Relaxed structures: SrCaPdGa

Films of SrCaPdGa were cut with (010) or (110) faces. Each has the bulk's composition, and bare surfaces. Indices refer to the conventional cell of the ordered crystal (Amm2). The in-plane lattice was held at the bulk's, and all atoms relaxed.

SrCaPdGa (Amm2), relaxed in r2SCAN:
{"group": "Amm2", "cell": {"a": 4.369, "b": 4.417, "c": 11.466}, "sites": [["Ca", "2b", 0.5, 0, 0.7176], ["Ga", "2a", 0, 0, 0.2909], ["Pd", "2b", 0.5, 0, 0.4011], ["Sr", "2a", 0, 0, 0.9992]]}

SrCaPdGa (Amm2), relaxed in PBEsol:
{"group": "Amm2", "cell": {"a": 4.313, "b": 4.352, "c": 11.358}, "sites": [["Ca", "2b", 0.5, 0, 0.7158], ["Ga", "2a", 0, 0, 0.2901], ["Pd", "2b", 0.5, 0, 0.404], ["Sr", "2a", 0, 0, 0.999]]}

The (010) surface of SrCaPdGa (Amm2), 10.9 Å film, relaxed in r2SCAN:
20
Lattice="11.4663 0 0 0 4.3697 0 0 0 21.7134" pbc="T T F"
Ga 2.137 0 6.483
Sr 5.651 0 6.519
Ca 9.365 2.185 6.616
Pd 0.991 2.185 6.684
Pd 6.9 2.185 8.433
Ga 8.162 0 8.549
Ca 3.193 2.185 8.625
Sr 0.011 0 8.861
Ga 2.54 0 10.857
Sr 5.783 0 10.857
Pd 1.237 2.185 10.857
Ca 8.841 2.185 10.857
Sr 0.011 0 12.852
Ca 3.193 2.185 13.088
Ga 8.162 0 13.164
Pd 6.9 2.185 13.28
Pd 0.991 2.185 15.029
Ca 9.365 2.185 15.098
Ga 2.137 0 15.231
Sr 5.651 0 15.194

The (010) surface of SrCaPdGa (Amm2), 10.9 Å film, relaxed in PBEsol:
20
Lattice="11.3592 0 0 0 4.3149 0 0 0 21.7134" pbc="T T F"
Ga 2.123 0 6.537
Sr 5.612 0 6.57
Ca 9.266 2.157 6.684
Pd 0.956 2.157 6.767
Pd 6.805 2.157 8.466
Ga 8.092 0 8.605
Ca 3.193 2.157 8.654
Sr 0.012 0 8.89
Ga 2.523 0 10.857
Sr 5.731 0 10.857
Pd 1.213 2.157 10.857
Ca 8.781 2.157 10.857
Sr 0.012 0 12.823
Ga 8.092 0 13.109
Ca 3.193 2.157 13.059
Pd 6.805 2.157 13.248
Pd 0.956 2.157 14.947
Ca 9.266 2.157 15.03
Sr 5.612 0 15.143
Ga 2.123 0 15.176

The (110) surface of SrCaPdGa (Amm2), 10.7 Å film, relaxed in r2SCAN:
28
Lattice="11.4663 0 0 0 6.2127 0 0 0 22.1832" pbc="T T F"
Sr 5.837 1.681 6.355
Ga 2.532 1.651 6.537
Ca 3.391 4.773 6.556
Pd 6.542 4.779 6.735
Sr 11.455 3.2 7.854
Pd 1.249 0.108 7.984
Ca 8.92 0.063 7.984
Ga 8.104 3.257 7.987
Ca 3.212 1.626 9.547
Pd 6.937 1.627 9.498
Ga 2.33 4.684 9.535
Sr 5.722 4.743 9.582
Ga 8.144 0.079 11.092
Sr 11.462 0.079 11.092
Pd 1.039 3.185 11.092
Ca 8.997 3.185 11.092
Sr 5.722 1.627 12.601
Ga 2.33 1.686 12.648
Ca 3.212 4.744 12.636
Pd 6.937 4.743 12.685
Pd 1.249 0.049 14.199
Ca 8.92 0.094 14.199
Ga 8.104 3.113 14.196
Sr 11.455 3.17 14.33
Pd 6.542 1.591 15.449
Ca 3.391 1.598 15.627
Ga 2.532 4.719 15.647
Sr 5.837 4.689 15.828

The (110) surface of SrCaPdGa (Amm2), 10.7 Å film, relaxed in PBEsol:
28
Lattice="11.3592 0 0 0 6.1267 0 0 0 22.1832" pbc="T T F"
Sr 5.78 1.692 6.438
Ga 2.495 1.667 6.585
Ca 3.37 4.741 6.621
Pd 6.465 4.76 6.811
Sr 11.354 3.179 7.932
Pd 1.204 0.129 8.026
Ca 8.857 0.099 8.023
Ga 8.039 3.248 8.032
Pd 6.839 1.607 9.502
Ca 3.208 1.607 9.563
Ga 2.327 4.63 9.553
Sr 5.671 4.678 9.621
Sr 0.002 0.078 11.092
Ga 8.07 0.078 11.092
Pd 1.015 3.141 11.092
Ca 8.927 3.141 11.092
Sr 5.671 1.604 12.562
Ga 2.327 1.652 12.63
Ca 3.208 4.675 12.62
Pd 6.839 4.675 12.681
Pd 1.204 0.026 14.158
Ca 8.857 0.056 14.161
Ga 8.039 3.034 14.151
Sr 11.354 3.103 14.251
Pd 6.465 1.521 15.372
Ca 3.37 1.541 15.562
Ga 2.495 4.615 15.598
Sr 5.78 4.59 15.746
